Relaxed structures: CoCu

In CoCu, every Co atom was replaced by Ni, Rh or Ir. Each began in the structure of CoCu, and the atoms and the lattice relaxed within its symmetry.

CoCu (P-6m2), spin-polarized, relaxed in r2SCAN (VASP):
{"group": "P-6m2", "cell": {"a": 2.475, "c": 4.248}, "sites": [["Co", "1a", 0, 0, 0], ["Cu", "1d", "1/3", "2/3", 0.5]]}

CoCu (P-6m2), spin-polarized, relaxed in PBE (CP2K):
{"group": "P-6m2", "cell": {"a": 2.504, "c": 4.286}, "sites": [["Co", "1a", 0, 0, 0], ["Cu", "1d", "1/3", "2/3", 0.5]]}

NiCu (P-6m2), relaxed in PBE (CP2K):
{"group": "P-6m2", "cell": {"a": 2.519, "c": 4.189}, "sites": [["Cu", "1d", "1/3", "2/3", 0.5], ["Ni", "1a", 0, 0, 0]]}

RhCu (P-6m2), spin-polarized, relaxed in LDA (VASP):
{"group": "P-6m2", "cell": {"a": 2.604, "c": 4.221}, "sites": [["Cu", "1d", "1/3", "2/3", 0.5], ["Rh", "1a", 0, 0, 0]]}

RhCu (P-6m2), spin-polarized, relaxed in r2SCAN (VASP):
{"group": "P-6m2", "cell": {"a": 2.641, "c": 4.286}, "sites": [["Cu", "1d", "1/3", "2/3", 0.5], ["Rh", "1a", 0, 0, 0]]}

RhCu (P-6m2), spin-polarized, relaxed in PBE (CP2K):
{"group": "P-6m2", "cell": {"a": 2.676, "c": 4.344}, "sites": [["Cu", "1d", "1/3", "2/3", 0.5], ["Rh", "1a", 0, 0, 0]]}

IrCu (P-6m2), relaxed in r2SCAN (VASP):
{"group": "P-6m2", "cell": {"a": 2.667, "c": 4.296}, "sites": [["Cu", "1d", "1/3", "2/3", 0.5], ["Ir", "1a", 0, 0, 0]]}

IrCu (P-6m2), held on the lattice of CoCu, relaxed in LDA (VASP):
{"group": "P-6m2", "cell": {"a": 2.429, "c": 4.11}, "sites": [["Cu", "1d", "1/3", "2/3", 0.5], ["Ir", "1a", 0, 0, 0]]}

IrCu (P-6m2), held on the lattice of CoCu, relaxed in r2SCAN (VASP):
{"group": "P-6m2", "cell": {"a": 2.475, "c": 4.248}, "sites": [["Cu", "1d", "1/3", "2/3", 0.5], ["Ir", "1a", 0, 0, 0]]}

IrCu (P-6m2), held on the lattice of CoCu, relaxed in PBE (CP2K):
{"group": "P-6m2", "cell": {"a": 2.504, "c": 4.286}, "sites": [["Cu", "1d", "1/3", "2/3", 0.5], ["Ir", "1a", 0, 0, 0]]}
